Relaxed structures: SrAg4PbO4

Biaxial strain was applied to SrAg4PbO4 in the (010) plane. Positive strain is tensile. Indices refer to the conventional cell of the ordered crystal (C2). The atoms and the rest of the lattice relaxed, so that the only stress is the imposed one.

SrAg4PbO4 (C2), -3% biaxial strain in the (010) plane, relaxed in PBE:
{"group": "C2", "cell": {"a": 8.659, "b": 9.445, "c": 6.219, "beta": 132.06}, "sites": [["Ag", "4c", 0.0095, 0.9997, 0.2541], ["Ag", "4c", 0.2427, 0.7513, 0.7486], ["O", "4c", 0.1869, 0.5694, 0.5128], ["O", "4c", 0.2086, 0.4294, 0.0157], ["Pb", "2b", 0, 0.3955, 0.5], ["Sr", "2a", 0, 0.6048, 0]]}

SrAg4PbO4 (C2), -1.5% biaxial strain in the (010) plane, relaxed in PBE:
{"group": "C2", "cell": {"a": 8.793, "b": 9.212, "c": 6.316, "beta": 132.06}, "sites": [["Ag", "4c", 0.0107, 0.0001, 0.2532], ["Ag", "4c", 0.241, 0.7519, 0.7479], ["O", "4c", 0.1867, 0.5683, 0.5085], ["O", "4c", 0.2113, 0.4309, 0.0118], ["Pb", "2b", 0, 0.3938, 0.5], ["Sr", "2a", 0, 0.6038, 0]]}

SrAg4PbO4 (C2), +1.5% biaxial strain in the (010) plane, relaxed in PBE:
{"group": "C2", "cell": {"a": 9.061, "b": 8.777, "c": 6.508, "beta": 132.06}, "sites": [["Ag", "4c", 0.0126, 0.0012, 0.2505], ["Ag", "4c", 0.2367, 0.753, 0.7461], ["O", "4c", 0.1867, 0.5664, 0.5018], ["O", "4c", 0.2165, 0.4336, 0.0061], ["Pb", "2b", 0, 0.3909, 0.5], ["Sr", "2a", 0, 0.6008, 0]]}

SrAg4PbO4 (C2), +3% biaxial strain in the (010) plane, relaxed in PBE:
{"group": "C2", "cell": {"a": 9.195, "b": 8.572, "c": 6.604, "beta": 132.06}, "sites": [["Ag", "4c", 0.0134, 0.0019, 0.2491], ["Ag", "4c", 0.2347, 0.7532, 0.7458], ["O", "4c", 0.1871, 0.5655, 0.4993], ["O", "4c", 0.2189, 0.435, 0.0041], ["Pb", "2b", 0, 0.3898, 0.5], ["Sr", "2a", 0, 0.5991, 0]]}

SrAg4PbO4 (C2), +3% biaxial strain in the (010) plane, other dimensions held, relaxed in PBE:
{"group": "C2", "cell": {"a": 9.195, "b": 8.99, "c": 6.604, "beta": 132.06}, "sites": [["Ag", "4c", 0.0137, 0.0009, 0.2498], ["Ag", "4c", 0.2337, 0.7531, 0.7441], ["O", "4c", 0.1884, 0.5697, 0.5048], ["O", "4c", 0.2209, 0.4314, 0.0128], ["Pb", "2b", 0, 0.4002, 0.5], ["Sr", "2a", 0, 0.5896, 0]]}
